WGeTa (I4mm)

WGeTa was derived from WGeSi (I4mm; itself made from WSi2 by substitution) by replacing Si by Ta.

How was it computed?
Structure relaxed by PBEsol in our DFT code. Relaxed separately: the machine-learned potential SevenNet-l3i5.

Computing times, on virtual CPUs of a shared Intel Xeon (Granite Rapids) server
Method | k-points | One run
PBEsol (our DFT code) | 11×11×11 | 33 s on 1 CPU
r2SCAN (our DFT code) | 11×11×11 | 2 min on 2 CPUs
SevenNet-l3i5 | n/a | under 1 s on 1 CPU
One run is the wall time to compute the 3-atom cell from scratch, at fixed geometry with those k-points, plus any analysis of its bands, orbitals and charges, which differs between methods.

PBEsol: This metal's phonons change too much with the k-mesh or smearing to give. The plasma energy is the unscreened one, from the bands' slopes on the Fermi surface, which was sampled on a fine grid of its own, and not on the k-mesh. It is not the plasmon's energy, which is shifted by transitions between bands. Among metals that have been measured, Drude fits to optical data mostly come within 10% of such values for simple and noble metals. They are up to about 40% lower for transition metals and their compounds, and lower still for strongly correlated ones. The mean over directions is a root mean square. Spin-orbit coupling can matter with Ta and W: in tests on metals with 5d elements, it lowered the plasma energy by 5% typically and 17% at most. The product ρλ of resistivity and mean free path follows from the Fermi surface alone, which was sampled on a fine grid of its own, and not on the k-mesh. It assumes one mean free path λ for all electrons, and gives neither ρ nor λ by itself. The smaller it is, the less resistivity a thin film's or wire's surfaces add. As a guide to real films it is rough: among metals that have been measured, fits to resistivity against thickness match it for some, and are larger for most, at times tenfold. The mean over directions is a harmonic one, and can be far from the value in any one direction: here the values in the basal plane and along c differ by a factor of up to 1.8. Spin-orbit coupling can matter with Ta and W: in tests on W and Pt, it raised ρλ by 10 to 25%.

Where are the atoms?
data_WGeTa
_symmetry_space_group_name_H-M 'I4mm'
_symmetry_Int_Tables_number 107
_cell_length_a 3.334
_cell_length_b 3.334
_cell_length_c 8.594
_cell_angle_alpha 90
_cell_angle_beta 90
_cell_angle_gamma 90
loop_
_atom_site_label
_atom_site_fract_x
_atom_site_fract_y
_atom_site_fract_z
Ta1 0 0 0.6654
Ge1 0 0 0.3371
W1 0 0 0.9976

What does the calculation predict?
Property | Method and value
Formation energy (eV/atom) | PBEsol gives 0.007, SevenNet-l3i5 gives −0.105
Volume per atom (Å³) | PBEsol gives 15.92, SevenNet-l3i5 gives 16.44
Drude plasma energy (mean over directions), in eV | PBEsol gives 5.98
Resistivity times mean free path, ρλ (mean over directions), in 10⁻¹⁶ Ω m² | PBEsol gives 8.3

It has no band gap in PBEsol, and the states at the Fermi level are mainly Ta d and W d.

What is known of its stability?
At 0 K, PBEsol finds an imaginary vibration in a supercell of 81 atoms, which may only come from too few k-points, though PBEsol in the program VASP finds no imaginary vibration at the zone centre.